Relaxed structures: CaY2Cu

Films of CaY2Cu with (110) faces were cut to different thicknesses. Each has the bulk's composition, and bare surfaces. Indices refer to the conventional cell of the ordered crystal (P4/mmm). The in-plane lattice was held at the bulk's, and all atoms relaxed.

The (110) surface of CaY2Cu (P4/mmm), 4.9 Å film, relaxed in r2SCAN:
8
Lattice="9.3527 0 0 0 4.9966 0 0 0 15.4727" pbc="T T F"
Ca 0 2.498 6.425
Y 2.978 0 6.532
Y 6.375 0 6.532
Cu 4.676 2.498 6.808
Cu 4.676 0 8.664
Y 2.978 2.498 8.941
Y 6.375 2.498 8.941
Ca 0 0 9.048

The (110) surface of CaY2Cu (P4/mmm), 4.9 Å film, relaxed in PBEsol:
8
Lattice="9.1242 0 0 0 4.936 0 0 0 15.4727" pbc="T T F"
Ca 0 2.468 6.437
Y 2.888 0 6.543
Y 6.236 0 6.543
Cu 4.562 2.468 6.813
Cu 4.562 0 8.66
Y 2.888 2.468 8.93
Y 6.236 2.468 8.93
Ca 0 0 9.036

The (110) surface of CaY2Cu (P4/mmm), 7.4 Å film, relaxed in r2SCAN:
12
Lattice="9.3527 0 0 0 4.9966 0 0 0 17.9454" pbc="T T F"
Ca 0 2.498 6.245
Y 3.031 0 6.564
Y 6.322 0 6.564
Cu 4.676 2.498 6.724
Ca 0 0 8.973
Cu 4.676 0 8.973
Y 2.984 2.498 8.973
Y 6.369 2.498 8.973
Cu 4.676 2.498 11.221
Y 3.031 0 11.382
Y 6.322 0 11.382
Ca 0 2.498 11.7

The (110) surface of CaY2Cu (P4/mmm), 7.4 Å film, relaxed in PBEsol:
12
Lattice="9.1242 0 0 0 4.936 0 0 0 17.9454" pbc="T T F"
Ca 0 2.468 6.278
Y 2.946 0 6.591
Y 6.178 0 6.591
Cu 4.562 2.468 6.756
Ca 0 0 8.973
Cu 4.562 0 8.973
Y 2.867 2.468 8.973
Y 6.258 2.468 8.973
Cu 4.562 2.468 11.189
Y 2.946 0 11.354
Y 6.178 0 11.354
Ca 0 2.468 11.667

The (110) surface of CaY2Cu (P4/mmm), 9.9 Å film, relaxed in r2SCAN:
16
Lattice="9.3527 0 0 0 4.9966 0 0 0 20.418" pbc="T T F"
Ca 0 2.498 6.186
Y 3.031 0 6.539
Y 6.322 0 6.539
Cu 4.676 2.498 6.748
Ca 0 0 8.831
Cu 4.676 0 8.855
Y 2.99 2.498 8.987
Y 6.362 2.498 8.987
Y 2.99 0 11.431
Y 6.362 0 11.431
Ca 0 2.498 11.587
Cu 4.676 2.498 11.563
Cu 4.676 0 13.67
Y 3.031 2.498 13.879
Y 6.322 2.498 13.879
Ca 0 0 14.232

The (110) surface of CaY2Cu (P4/mmm), 9.9 Å film, relaxed in PBEsol:
16
Lattice="9.1242 0 0 0 4.936 0 0 0 20.418" pbc="T T F"
Ca 0 2.468 6.248
Y 2.948 0 6.598
Y 6.176 0 6.598
Cu 4.562 2.468 6.793
Ca 0 0 8.855
Cu 4.562 0 8.902
Y 2.878 2.468 9.01
Y 6.247 2.468 9.01
Y 2.878 0 11.408
Y 6.247 0 11.408
Cu 4.562 2.468 11.516
Ca 0 2.468 11.563
Cu 4.562 0 13.625
Y 2.948 2.468 13.82
Y 6.176 2.468 13.82
Ca 0 0 14.171

The (110) surface of CaY2Cu (P4/mmm), 12.4 Å film, relaxed in r2SCAN:
20
Lattice="9.3527 0 0 0 4.9966 0 0 0 22.8907" pbc="T T F"
Ca 0 2.498 6.183
Y 3.038 0 6.54
Y 6.315 0 6.54
Cu 4.676 2.498 6.73
Ca 0 0 8.807
Cu 4.676 0 8.903
Y 3.004 2.498 8.976
Y 6.348 2.498 8.976
Y 3.012 0 11.445
Y 6.341 0 11.445
Ca 0 2.498 11.445
Cu 4.676 2.498 11.445
Y 3.004 2.498 13.915
Y 6.348 2.498 13.915
Cu 4.676 0 13.988
Ca 0 0 14.083
Cu 4.676 2.498 16.161
Y 3.038 0 16.351
Y 6.315 0 16.351
Ca 0 2.498 16.708

The (110) surface of CaY2Cu (P4/mmm), 12.4 Å film, relaxed in PBEsol:
20
Lattice="9.1242 0 0 0 4.936 0 0 0 22.8907" pbc="T T F"
Ca 0 2.468 6.262
Y 2.951 0 6.602
Y 6.173 0 6.602
Cu 4.562 2.468 6.784
Ca 0 0 8.849
Cu 4.562 0 8.942
Y 2.901 2.468 9.009
Y 6.223 2.468 9.009
Y 2.907 0 11.445
Y 6.217 0 11.445
Ca 0 2.468 11.445
Cu 4.562 2.468 11.445
Cu 4.562 0 13.949
Y 2.901 2.468 13.881
Y 6.223 2.468 13.881
Ca 0 0 14.041
Cu 4.562 2.468 16.107
Y 2.951 0 16.288
Y 6.173 0 16.288
Ca 0 2.468 16.628
